Crystal record: SiBiTe3 (R-3)

The starting structure is a calculated one from the Open Quantum Materials Database.

Method
The geometry is from HSE06+D3 (VASP, 450 eV cutoff) under symmetry constraints. Values from r2SCAN+D3(BJ) (our DFT code) follow a separate relaxation.

Computing times, on virtual CPUs of a shared AMD EPYC server
Method | k-points | One run
HSE06+D3 (VASP) | 2×2×2 | not given
r2SCAN+D3(BJ) (our DFT code) | 4×4×4 | 46 s on 1 CPU
r2SCAN (VASP) | 4×4×4 | not given
MS1 (VASP) | 4×4×4 | not given
sX-LDA (VASP) | 2×2×2 | not given
One run is the wall time to compute the 10-atom cell from scratch, at fixed geometry with those k-points, plus any analysis of its bands, orbitals and charges, which differs between methods. Semilocal runs correct the energies, forces and stresses of HSE06+D3 (VASP) and sX-LDA (VASP) for a coarse k-mesh, and a single run's time leaves them out.

Spin-orbit coupling is left out of the properties listed below, though the crystal holds Bi and Te. HSE06+D3 (VASP): In tests on layered crystals, this functional mostly had a layer's own lattice within 1%, but put the layers 2 to 3% too far apart. The HSE06+D3 k-mesh is coarse, which can put its gap about 0.05 eV off.

Structure
The crystal is trigonal (R-3). Its primitive cell in POSCAR format:
SiBiTe3
1.0
3.6402 2.1017 7.3417
-3.6402 2.1017 7.3417
0 -4.2033 7.3417
Si Te Bi
2 6 2
Direct
0.5524 0.5524 0.5524
0.4476 0.4476 0.4476
0.7372 0.085 0.4086
0.2628 0.915 0.5914
0.085 0.4086 0.7372
0.915 0.5914 0.2628
0.4086 0.7372 0.085
0.5914 0.2628 0.915
0.8329 0.8329 0.8329
0.1671 0.1671 0.1671

Stability
At 0 K, rVV10 in our DFT code finds no imaginary vibration at the zone centre.

Properties
Property | HSE06+D3 | r2SCAN+D3(BJ)
Band gap (eV) | 1.34 | 1.05
Formation energy (eV/atom) | n/a | −0.221
Volume per atom (Å³) | 33.70 | 33.56

In HSE06+D3 the gap is direct; the valence edge is mainly Te p; the conduction edge is mainly Bi p and Te s. rVV10 in our DFT code disagrees on the band gap, giving 0.45 eV. The machine-learned potential PET-OMAD-S+D3(BJ) disagrees on the volume per atom, giving 29.52 Å³.

Experiment
The measured lattice constant a is 7.27 Å (Luo et al., 2022), while HSE06+D3 gives 7.280 Å. The measured lattice constant c is 21.343 Å (Luo et al., 2022), while HSE06+D3 gives 22.025 Å. The measured band gap is 0.25 eV (Luo et al., 2022), while HSE06+D3 gives 1.34 eV.